Relaxed structures: Ba6Mg5Ag

Films of Ba6Mg5Ag were cut with (010) or (100) faces. Each has the bulk's composition, and bare surfaces. Indices refer to the conventional cell of the ordered crystal (Cmmm). The in-plane lattice was held at the bulk's, and all atoms relaxed.

Ba6Mg5Ag (Cmmm), relaxed in PBEsol:
{"group": "Cmmm", "cell": {"a": 5.988, "b": 18.042, "c": 8.409}, "sites": [["Ag", "2c", 0, 0.5, 0.5], ["Ba", "4k", 0, 0, 0.2625], ["Ba", "8n", 0, 0.3413, 0.2564], ["Mg", "2b", 0, 0.5, 0], ["Mg", "4i", 0, 0.1701, 0], ["Mg", "4j", 0, 0.1785, 0.5]]}

The (010) surface of Ba6Mg5Ag (Cmmm), 9.0 Å film, relaxed in r2SCAN:
12
Lattice="8.5944 0 0 0 6.1222 0 0 0 19.4424" pbc="T T F"
Mg 4.297 3.061 6.634
Ba 2.209 0 6.719
Ba 6.386 0 6.719
Mg 0 3.061 6.942
Mg 0 0 9.721
Ag 4.297 0 9.721
Ba 2.309 3.061 9.721
Ba 6.285 3.061 9.721
Mg 0 3.061 12.5
Ba 2.209 0 12.724
Ba 6.386 0 12.724
Mg 4.297 3.061 12.809

The (010) surface of Ba6Mg5Ag (Cmmm), 9.0 Å film, relaxed in PBEsol:
12
Lattice="8.4087 0 0 0 5.9882 0 0 0 19.4424" pbc="T T F"
Mg 4.204 2.994 6.699
Ba 2.163 0 6.77
Ba 6.245 0 6.77
Mg 0 2.994 7.011
Mg 0 0 9.721
Ag 4.204 0 9.721
Ba 2.27 2.994 9.721
Ba 6.139 2.994 9.721
Mg 0 2.994 12.432
Ba 2.163 0 12.672
Ba 6.245 0 12.672
Mg 4.204 2.994 12.743

The (100) surface of Ba6Mg5Ag (Cmmm), 9.0 Å film, relaxed in r2SCAN:
36
Lattice="18.4706 0 0 0 8.5944 0 0 0 18.989" pbc="T T F"
Ba 2.896 2.204 6.363
Ba 15.575 2.204 6.363
Ba 2.896 6.39 6.363
Ba 15.575 6.39 6.363
Ba 9.235 2.225 6.529
Mg 5.979 4.297 6.514
Mg 12.492 4.297 6.514
Ba 9.235 6.369 6.529
Mg 6.07 0 6.631
Mg 12.4 0 6.631
Mg 0 0 6.785
Ag 0 4.297 6.844
Mg 3.012 0 9.495
Mg 9.235 0 9.495
Mg 15.459 0 9.495
Ba 6.251 2.225 9.495
Ba 12.22 2.225 9.495
Ba 0 2.293 9.495
Mg 3.215 4.297 9.495
Ag 9.235 4.297 9.495
Mg 15.256 4.297 9.495
Ba 0 6.301 9.495
Ba 6.251 6.37 9.495
Ba 12.22 6.37 9.495
Ag 0 4.297 12.145
Mg 0 0 12.204
Mg 6.07 0 12.358
Mg 12.4 0 12.358
Ba 9.235 2.225 12.46
Mg 5.979 4.297 12.475
Mg 12.492 4.297 12.475
Ba 9.235 6.369 12.46
Ba 2.896 2.204 12.626
Ba 15.575 2.204 12.626
Ba 2.896 6.39 12.626
Ba 15.575 6.39 12.626

The (100) surface of Ba6Mg5Ag (Cmmm), 9.0 Å film, relaxed in PBEsol:
36
Lattice="18.0415 0 0 0 8.4087 0 0 0 18.989" pbc="T T F"
Ba 2.815 2.163 6.397
Ba 15.226 2.163 6.397
Ba 2.815 6.245 6.397
Ba 15.226 6.245 6.397
Ba 9.021 2.176 6.569
Mg 5.846 4.204 6.573
Mg 12.195 4.204 6.573
Ba 9.021 6.233 6.569
Mg 5.92 0 6.715
Mg 12.121 0 6.715
Mg 0 0 6.842
Ag 0 4.204 6.905
Mg 2.967 0 9.495
Mg 9.021 0 9.495
Mg 15.074 0 9.495
Ba 0 2.235 9.495
Ba 6.113 2.193 9.495
Ba 11.928 2.193 9.495
Mg 3.114 4.204 9.495
Ag 9.021 4.204 9.495
Mg 14.928 4.204 9.495
Ba 0 6.174 9.495
Ba 6.113 6.216 9.495
Ba 11.928 6.216 9.495
Mg 0 0 12.147
Ag 0 4.204 12.084
Mg 5.92 0 12.274
Mg 12.121 0 12.274
Ba 9.021 2.176 12.42
Mg 5.846 4.204 12.416
Mg 12.195 4.204 12.416
Ba 9.021 6.233 12.42
Ba 2.815 2.163 12.592
Ba 15.226 2.163 12.592
Ba 2.815 6.245 12.592
Ba 15.226 6.245 12.592
